Computed properties of NbSnAs (P4/nmm)

This crystal was built from NbGeAs (P4/nmm) by replacing Ge by Sn.

VASP relaxed the cell in r2SCAN, with PBE PAW potentials (As, Nb_sv, Sn_d), a 500 eV cutoff, Gaussian smearing of 0.1 eV. A copy was also relaxed with PBEsol (VASP) and the machine-learned potential SevenNet-l3i5.

Computing times, on virtual CPUs of a shared Intel Xeon server
Method | k-points | One run
r2SCAN (VASP) | 11×11×5 | not given
r2SCAN (GPAW) | 11×11×5 | 2.3 min on 6 CPUs
PBEsol (VASP) | 11×11×5 | not given
SevenNet-l3i5 | n/a | under 1 s on 1 CPU
PBEsol+DMFT (w2dynamics) | 10×10×6 | not given
One run is the wall time to compute the 6-atom cell from scratch, at fixed geometry with those k-points, plus any analysis of its bands, orbitals and charges, which differs between methods. DMFT's k-points and times are for primitive cells, which can have fewer atoms, and one run covers its bands and all the iterations of its loop.

The density of states is a broadened average over interpolated bands, and can be 20% or more from the value at the Fermi level itself.

The crystal is tetragonal, P4/nmm (No. 129, origin choice 1), with a = 3.836 Å, c = 8.135 Å. Its sites are Sn 2a (0, 0, 0); As 2c (0, 1/2, 0.389); Nb 2c (1/2, 0, 0.277).

At 0 K, PBEsol finds no imaginary vibration at the zone centre, though SevenNet-l3i5 finds it unstable, with imaginary vibration in a supercell of 24 atoms (down to 55i cm⁻¹).

Formation energy (eV/atom): r2SCAN gives −0.152, PBEsol gives −0.167, SevenNet-l3i5 gives −0.207
Volume per atom (Å³): r2SCAN gives 19.96, PBEsol gives 19.46, SevenNet-l3i5 gives 19.51
Bulk modulus (GPa): PBEsol gives 129, SevenNet-l3i5 gives 128
Density of states at E_F (states/eV per atom): r2SCAN gives 0.35, PBEsol gives 0.37
Shear modulus (GPa): PBEsol gives 40, SevenNet-l3i5 gives 34
Highest phonon at Γ (cm⁻¹): PBEsol gives 265, SevenNet-l3i5 gives 241

It has no band gap in r2SCAN, and the states at the Fermi level are mainly Nb d. Dynamical mean-field theory (PBEsol+DMFT in w2dynamics; U = 3 eV and J = 0.48 eV on Nb d; a static U of 2 eV on As p) describes the paramagnet at 600 K. Such results depend on U and J, and some true Mott insulators stay metals. The paramagnet is a Fermi liquid. It has a mass enhancement of 1.1 and no large unscreened d moment.